Relaxed structures: Ti2N2ClBr

Sheets with different numbers of (0001) layers were taken from layered Ti2N2ClBr, stacked as in the bulk. Each sheet stands free in vacuum, and its atoms and in-plane lattice relaxed.

A sheet of Ti2N2ClBr (R3m), 1 layer, relaxed in PBE+D3(BJ) (VASP):
6
Lattice="3.3974 0 0 -1.6987 2.9422 0 0 0 19.0641" pbc="T T F"
Cl 0 1.961 6.495
Ti 0 0 8.239
N 1.699 0.981 8.633
N 0 0 10.267
Ti 1.699 0.981 10.651
Br 0 1.961 12.576

A sheet of Ti2N2ClBr (R3m), 2 layers, relaxed in PBE+D3(BJ) (VASP):
12
Lattice="3.3973 0 0 -1.6987 2.9421 0 0 0 28.252" pbc="T T F"
Cl 0 1.961 6.486
Ti 0 0 8.229
N 1.699 0.981 8.623
N 0 0 10.256
Ti 1.699 0.981 10.641
Br 0 1.961 12.559
Cl 0 0 15.702
Ti 1.699 0.981 17.438
N 0 1.961 17.831
N 1.699 0.981 19.465
Ti 0 1.961 19.848
Br 0 0 21.773

A sheet of Ti2N2ClBr (R3m), 3 layers, relaxed in PBE+D3(BJ) (VASP):
18
Lattice="3.3971 0 0 -1.6986 2.942 0 0 0 37.4399" pbc="T T F"
Cl 0 1.961 6.488
Ti 0 0 8.232
N 1.699 0.981 8.625
N 0 0 10.259
Ti 1.699 0.981 10.644
Br 0 1.961 12.56
Cl 0 0 15.692
Ti 1.699 0.981 17.429
N 0 1.961 17.821
N 1.699 0.981 19.454
Ti 0 1.961 19.838
Br 0 0 21.754
Cl 1.699 0.981 24.887
Ti 0 1.961 26.624
N 0 0 27.017
N 0 1.961 28.651
Ti 0 0 29.034
Br 1.699 0.981 30.959
